PbCaTi2O6 (I-42m)

PbCaTi2O6 was derived from SrCaTi2O6 (I-42m; itself made from SrTiO3 by substitution) by replacing Sr by Pb.

Structure relaxed by LDA in the program VASP. Also run on that structure: the hybrid HSE06 (VASP). Relaxed separately: local-orbital PBE+U (SIESTA; U = 3 eV on Ti 3d).

Computing times, on virtual CPUs of a shared server
Method | k-points | One run
LDA (VASP) | 6×6×6 | not given
PBE+U (SIESTA) | 6×6×6 | 2.1 min on 4 CPUs
TPSS (VASP) | 6×6×6 | not given
HSE06 (VASP) | 3×3×3 | not given
One run is the wall time to compute the 10-atom cell from scratch, at fixed geometry with those k-points, plus any analysis of its bands, orbitals and charges, which differs between methods.

A machine-learned potential finds that this structure, once disturbed, distorts and gains at least 10 meV per atom. The HSE06 k-mesh misses a band edge, which was reached by a step of 0.18 eV along the LDA bands. Spin-orbit coupling is left out of the properties listed below, though the crystal holds Pb.

The crystal is tetragonal (I-42m). Its primitive cell in JSON:
{"lattice_angstrom": [[-2.6893, 2.6893, 3.9008], [2.6893, -2.6893, 3.9008], [2.6893, 2.6893, -3.9008]], "species": ["O", "O", "O", "O", "O", "O", "Ca", "Ti", "Ti", "Pb"], "fractional": [[0.5362, 0.5362, 0.5973], [0.0611, 0.4638, 0.0], [0.4638, 0.0611, 0.0], [0.9389, 0.9389, 0.4027], [0.5, 0.0, 0.5], [0.0, 0.5, 0.5], [0.5, 0.5, 0.0], [0.75, 0.25, 0.5], [0.25, 0.75, 0.5], [0.0, 0.0, 0.0]]}

Property | LDA | HSE06 | PBE+U
Band gap (eV) | 1.75 | 2.97 | 2.26
Formation energy (eV/atom) | −3.117 | n/a | n/a
Volume per atom (Å³) | 11.28 | n/a | 12.20
Long-wavelength refractive index | 2.74 | n/a | n/a

In LDA the gap is direct; the valence edge is mainly O p and Pb s; the conduction edge is mainly Ti d.

At 0 K, LDA finds it unstable, with imaginary vibration at the zone centre (down to 88i cm⁻¹).